Relaxed structures: TaWS4

Biaxial strain was applied to TaWS4 in the (0001) plane. Positive strain is tensile. The atoms and the rest of the lattice relaxed, so that the only stress is the imposed one.

TaWS4 (P-6m2), -1.5% biaxial strain in the (0001) plane, relaxed in r2SCAN+D3(BJ) (VASP):
{"group": "P-6m2", "cell": {"a": 3.197, "c": 12.342}, "sites": [["S", "2g", 0, 0, 0.1256], ["S", "2i", "2/3", "1/3", 0.371], ["Ta", "1b", 0, 0, 0.5], ["W", "1e", "2/3", "1/3", 0]]}

TaWS4 (P-6m2), -1.5% biaxial strain in the (0001) plane, relaxed in rev-vdW-DF2 (Quantum ESPRESSO):
{"group": "P-6m2", "cell": {"a": 3.198, "c": 12.345}, "sites": [["S", "2g", 0, 0, 0.1269], ["S", "2i", "2/3", "1/3", 0.3697], ["Ta", "1b", 0, 0, 0.5], ["W", "1e", "2/3", "1/3", 0]]}

TaWS4 (P-6m2), +1.5% biaxial strain in the (0001) plane, relaxed in r2SCAN+D3(BJ) (VASP):
{"group": "P-6m2", "cell": {"a": 3.294, "c": 12.238}, "sites": [["S", "2g", 0, 0, 0.124], ["S", "2i", "2/3", "1/3", 0.3725], ["Ta", "1b", 0, 0, 0.5], ["W", "1e", "2/3", "1/3", 0]]}

TaWS4 (P-6m2), +1.5% biaxial strain in the (0001) plane, relaxed in rev-vdW-DF2 (Quantum ESPRESSO):
{"group": "P-6m2", "cell": {"a": 3.296, "c": 12.227}, "sites": [["S", "2g", 0, 0, 0.1254], ["S", "2i", "2/3", "1/3", 0.3712], ["Ta", "1b", 0, 0, 0.5], ["W", "1e", "2/3", "1/3", 0]]}

TaWS4 (P-6m2), +3% biaxial strain in the (0001) plane, relaxed in r2SCAN+D3(BJ) (VASP):
{"group": "P-6m2", "cell": {"a": 3.343, "c": 12.186}, "sites": [["S", "2g", 0, 0, 0.1234], ["S", "2i", "2/3", "1/3", 0.3733], ["Ta", "1b", 0, 0, 0.5], ["W", "1e", "2/3", "1/3", 0]]}

TaWS4 (P-6m2), +3% biaxial strain in the (0001) plane, relaxed in rev-vdW-DF2 (Quantum ESPRESSO):
{"group": "P-6m2", "cell": {"a": 3.344, "c": 12.176}, "sites": [["S", "2g", 0, 0, 0.1247], ["S", "2i", "2/3", "1/3", 0.3719], ["Ta", "1b", 0, 0, 0.5], ["W", "1e", "2/3", "1/3", 0]]}

TaWS4 (P-6m2), +3% biaxial strain in the (0001) plane, other dimensions held, relaxed in r2SCAN+D3(BJ) (VASP):
{"group": "P-6m2", "cell": {"a": 3.343, "c": 12.289}, "sites": [["S", "2g", 0, 0, 0.1224], ["S", "2i", "2/3", "1/3", 0.3742], ["Ta", "1b", 0, 0, 0.5], ["W", "1e", "2/3", "1/3", 0]]}

TaWS4 (P-6m2), +3% biaxial strain in the (0001) plane, other dimensions held, relaxed in rev-vdW-DF2 (Quantum ESPRESSO):
{"group": "P-6m2", "cell": {"a": 3.344, "c": 12.285}, "sites": [["S", "2g", 0, 0, 0.1237], ["S", "2i", "2/3", "1/3", 0.373], ["Ta", "1b", 0, 0, 0.5], ["W", "1e", "2/3", "1/3", 0]]}
